Monoclinic ZrWGe4 from first principles

The starting structure is that of TaSi2 (P6_222), with Ta replaced by equal parts of Zr and W and Si replaced by Ge in one ordered arrangement.

Structure relaxed by PBE in the program GPAW. Relaxed separately: the machine-learned potential PET-MAD-S 1.6.

Computing times, on virtual CPUs of a shared server
Method | k-points | One run
PBE (GPAW) | 5×7×4 | 3.5 min on 6 CPUs
r2SCAN+SOC (VASP) | 5×7×4 | not given
PET-MAD-S 1.6 | n/a | under 1 s on 1 CPU
One run is the wall time to compute the 18-atom cell from scratch, at fixed geometry with those k-points, plus any analysis of its bands, orbitals and charges, which differs between methods.

The density of states is a broadened average over interpolated bands, and can be 20% or more from the value at the Fermi level itself. The k-mesh alone can make changes of about 3% in the density of states, so its trend here is hardly resolved.

data_ZrWGe4
_symmetry_space_group_name_H-M 'P2'
_symmetry_Int_Tables_number 3
_cell_length_a 6.871
_cell_length_b 5.026
_cell_length_c 8.723
_cell_angle_alpha 90
_cell_angle_beta 90.21
_cell_angle_gamma 90
loop_
_atom_site_label
_atom_site_fract_x
_atom_site_fract_y
_atom_site_fract_z
Ge1 0.6658 0.7493 0.0846
Ge2 0.33 0.2418 0.4238
Ge3 0.0131 0.4981 0.8288
Ge4 0.3297 0.7486 0.5826
Ge5 0.3382 0.2561 0.083
Ge6 0.0066 0.0075 0.6621
Zr1 0.3305 0.753 0.2501
Zr2 0 0.9994 0
W1 0 0.5048 0.5
W2 0.6608 0.2434 0.2525

Property | PBE | PET-MAD-S 1.6
Formation energy (eV/atom) | −0.224 | −0.177
Volume per atom (Å³) | 16.74 | 16.41
Bulk modulus (GPa) | n/a | 129
Density of states within 0.4 eV of E_F (states/eV per atom) | 0.35 | n/a

It has no band gap in PBE, and the states at the Fermi level are mainly W d and Zr d.

At 0 K, PET-MAD-S 1.6 finds no imaginary vibration in a supercell of 72 atoms.